Relaxed structures: GaAl2

In GaAl2, every Ga atom was replaced by In, Sn or Pb. Each began in the structure of GaAl2, and the atoms and the lattice relaxed within its symmetry.

SnAl2 (Immm), held on the lattice of GaAl2, relaxed in PBE (VASP):
{"group": "Immm", "cell": {"a": 2.924, "b": 4.102, "c": 8.543}, "sites": [["Al", "4i", 0, 0, 0.1733], ["Sn", "2c", 0, 0, 0.5]]}
